Relaxed structures: Ca8As5Se

One point defect at a time was put into Ca8As5Se: Ca vacancy (site 1 of 2); As interstitial; C interstitial. The perfect cell has 28 atoms. Its lattice was held, and the atoms relaxed.

A neutral Ca vacancy (site 1 of 2) in Ca8As5Se (I-4), 28-atom cell, relaxed in r2SCAN:
27
Lattice="8.9107 0 0 0 8.9107 0 0 0 8.9266" pbc="T T T"
Ca 8.205 2.731 0.283
Ca 0.489 6.041 0.598
As 2.182 3.347 1.074
As 6.582 5.551 1.152
Ca 3.732 5.992 1.565
Ca 4.988 2.653 2.095
Se 4.403 8.723 2.063
Ca 1.582 0.708 2.591
Ca 7.302 8.247 2.728
As 7.918 2.205 3.222
As 1.128 6.797 3.419
Ca 1.469 3.904 3.907
Ca 7.201 5.001 3.942
As 4.392 4.032 4.746
Ca 3.75 7.548 4.859
As 3.138 1.829 5.155
Ca 6.229 1.611 5.532
As 6.497 7.496 5.521
Ca 0.363 7.306 6.225
Se 8.783 4.398 6.652
Ca 2.697 4.023 7.221
Ca 5.979 5.017 7.266
As 3.153 6.85 7.676
As 5.455 2.227 8.193
Ca 2.826 0.785 8.277
Ca 6.006 8.222 8.416
As 0.005 8.826 8.848

A neutral Ca vacancy (site 1 of 2) in Ca8As5Se (I-4), 28-atom cell, relaxed in PBEsol:
27
Lattice="8.8185 0 0 0 8.8185 0 0 0 8.8334" pbc="T T T"
Ca 8.072 2.721 0.273
Ca 0.515 5.988 0.583
As 2.132 3.276 1.076
As 6.538 5.481 1.117
Ca 3.716 5.873 1.567
Se 4.338 8.597 2.009
Ca 4.903 2.564 2.154
Ca 1.555 0.678 2.561
Ca 7.215 8.173 2.683
As 7.847 2.193 3.172
As 1.12 6.711 3.383
Ca 1.467 3.85 3.889
Ca 7.149 4.973 3.886
As 4.379 4.029 4.688
Ca 3.73 7.505 4.812
As 3.189 1.795 5.069
Ca 6.3 1.67 5.546
As 6.455 7.457 5.453
Ca 0.376 7.208 6.166
Se 8.668 4.291 6.545
Ca 2.687 3.951 7.147
Ca 5.898 5.029 7.167
As 3.126 6.748 7.599
As 5.283 2.289 8.123
Ca 2.737 0.742 8.194
Ca 5.907 8.171 8.316
As 8.764 8.742 8.763

A neutral As interstitial in Ca8As5Se (I-4), 28-atom cell, relaxed in r2SCAN:
29
Lattice="8.9107 0 0 0 8.9107 0 0 0 8.9266" pbc="T T T"
As 0.12 8.825 0.126
Ca 0.727 6.036 0.483
Ca 7.857 3.12 0.658
As 6.745 5.799 1.046
As 2.041 3.4 1.272
Ca 3.905 6.109 1.714
Ca 4.918 2.831 1.806
Se 4.457 0.013 2.141
Ca 1.607 0.606 2.654
Ca 7.323 8.354 2.784
As 1.189 6.672 3.3
As 7.693 2.277 3.375
Ca 7.243 5.145 3.885
Ca 1.523 3.843 4.054
As 4.411 4.419 4.363
Ca 5.087 1.617 4.997
Ca 3.821 7.217 4.967
As 2.223 1.03 5.465
As 6.656 7.829 5.56
Ca 0.615 7.365 6.073
Ca 8.258 1.706 6.173
Se 8.885 4.595 6.567
Ca 2.951 3.729 7.098
Ca 6.022 5.137 7.136
As 3.355 6.487 7.789
As 5.581 2.257 7.861
Ca 3.244 0.313 8.16
Ca 6.251 8.299 8.374
As 1.142 1.991 8.455

A neutral As interstitial in Ca8As5Se (I-4), 28-atom cell, relaxed in PBEsol:
29
Lattice="8.8185 0 0 0 8.8185 0 0 0 8.8334" pbc="T T T"
As 0.118 8.716 0.118
Ca 0.72 5.962 0.47
Ca 7.793 3.076 0.644
As 6.672 5.735 1.04
As 2.027 3.379 1.25
Ca 3.856 6.043 1.706
Ca 4.874 2.812 1.777
Se 4.409 0.016 2.139
Ca 1.583 0.613 2.618
Ca 7.246 8.268 2.748
As 7.614 2.256 3.338
As 1.168 6.608 3.272
Ca 7.174 5.097 3.849
Ca 1.503 3.802 4.016
As 4.364 4.374 4.32
Ca 5.018 1.593 4.932
Ca 3.777 7.149 4.916
As 2.181 1.026 5.429
As 6.585 7.746 5.498
Ca 0.608 7.295 6.031
Ca 8.136 1.681 6.102
Se 8.802 4.542 6.514
Ca 2.938 3.702 7.022
Ca 5.974 5.079 7.061
As 3.338 6.424 7.711
As 5.529 2.228 7.771
Ca 3.224 0.312 8.11
As 1.134 1.97 8.308
Ca 6.181 8.203 8.288

A neutral C interstitial in Ca8As5Se (I-4), 28-atom cell, relaxed in r2SCAN:
29
Lattice="8.9107 0 0 0 8.9107 0 0 0 8.9266" pbc="T T T"
As 0.177 0.237 0.088
Ca 7.96 3.159 0.493
Ca 0.66 6.208 0.458
As 6.742 5.825 1.005
As 2.011 2.996 1.081
Ca 3.912 6.131 1.696
Ca 5.009 2.809 1.83
Se 4.481 0.004 2.147
Ca 1.623 0.528 2.715
Ca 7.317 8.361 2.804
As 7.804 2.277 3.327
As 1.195 6.587 3.255
Ca 7.277 5.122 3.853
Ca 1.592 3.757 3.963
As 4.432 4.427 4.314
Ca 3.844 7.248 4.971
Ca 5.17 1.659 5.063
As 2.304 1.045 5.461
As 6.682 7.826 5.572
Ca 0.632 7.315 6.003
Ca 8.511 1.679 6.35
Se 8.819 4.565 6.612
Ca 5.893 5.135 7.114
Ca 2.654 3.645 7.229
As 3.222 6.543 7.795
As 5.543 2.277 7.902
Ca 3.08 0.458 8.2
Ca 6.228 8.348 8.364
C 1.073 1.938 8.671

A neutral C interstitial in Ca8As5Se (I-4), 28-atom cell, relaxed in PBEsol:
29
Lattice="8.8185 0 0 0 8.8185 0 0 0 8.8334" pbc="T T T"
As 0.161 0.231 0.079
Ca 0.644 6.137 0.443
Ca 7.895 3.114 0.485
As 6.659 5.754 1.001
As 2 3.002 1.096
Ca 3.851 6.057 1.679
Ca 4.962 2.797 1.8
Se 4.434 0.008 2.121
Ca 1.608 0.531 2.667
Ca 7.243 8.273 2.761
As 1.178 6.521 3.222
As 7.73 2.254 3.295
Ca 7.207 5.076 3.821
Ca 1.573 3.718 3.943
As 4.387 4.383 4.281
Ca 3.804 7.181 4.911
Ca 5.113 1.634 4.991
As 2.274 1.031 5.398
As 6.616 7.747 5.509
Ca 0.629 7.248 5.954
Ca 8.407 1.659 6.281
Se 8.727 4.518 6.555
Ca 5.833 5.075 7.038
Ca 2.628 3.596 7.164
As 3.194 6.472 7.708
As 5.49 2.248 7.808
Ca 3.049 0.452 8.117
Ca 6.151 8.255 8.283
C 1.1 1.917 8.589
